Computed properties of Al8SiCN4S2 (Amm2)

This crystal was modelled from Al4CN2O (I-42m) by replacing O by S, then replacing 50% of the C by Si in an ordered pattern.

Method
Structure relaxed by r2SCAN in the program VASP. Also run on that structure: the hybrid HSE06 (VASP). Relaxed separately: PBEsol (Quantum ESPRESSO) and the machine-learned potential PET-OMat-S.

Computing times, on virtual CPUs of a shared Intel Xeon server
Method | k-points | One run
r2SCAN (VASP) | 6×6×5 | not given
r2SCAN (GPAW) | 6×6×5 | 4.7 min on 8 CPUs
PBEsol (Quantum ESPRESSO) | 6×6×5 | not given
r2SCAN+D3(BJ) (VASP) | 6×6×5 | not given
TASK (VASP) | 6×6×5 | not given
HSE06 (VASP) | 6×6×6 | not given
HSE12s (VASP) | 3×3×3 | not given
PET-OMat-S | n/a | under 1 s on 1 CPU
One run is the wall time to compute the 16-atom cell from scratch, at fixed geometry with those k-points, plus any analysis of its bands, orbitals and charges, which differs between methods. HSE06 (VASP) takes its exact exchange from every second k-point along each axis.

The formation energy's elemental references include diamond-cubic C and the S8 molecule. HSE06 tends to make a metal's bands too wide and its moments too large, so a GGA is often nearer to measurement. The density of states is a broadened average over interpolated bands, and can be 20% or more from the value at the Fermi level itself.

Structure
Orthorhombic, Amm2 (No. 38), with a = 6.830 Å, b = 6.758 Å, c = 9.541 Å
Si 2a (0, 0, 0.998)
C 2b (1/2, 0, 0.499)
N 8f (0.264, 0.249, 0.249)
S 2a (0, 0, 0.500), 2b (1/2, 0, 0.001)
Al 4c (0.287, 0, 0.362), 4c (0.254, 0, 0.844), 4d (0, 0.244, 0.164), 4e (1/2, 0.279, 0.132)

Properties
Property | Method and value
Formation energy (eV/atom) | r2SCAN gives −0.860, PBEsol gives −0.729, PET-OMat-S gives −0.723
Volume per atom (Å³) | r2SCAN gives 13.76, PBEsol gives 13.76, PET-OMat-S gives 14.06
Bulk modulus (GPa) | PET-OMat-S gives 123
Density of states within 0.4 eV of E_F (states/eV per atom) | r2SCAN gives 0.10, HSE06 gives 0.06, PBEsol gives 0.13

It has no band gap in r2SCAN. It has none in HSE06 either.

Stability
At 0 K, PET-OMat-S finds no imaginary vibration at the zone centre. Its r2SCAN energy of mixing from Al4CN2S and Al4SiN2S in the I-42m structure is +33 meV/atom.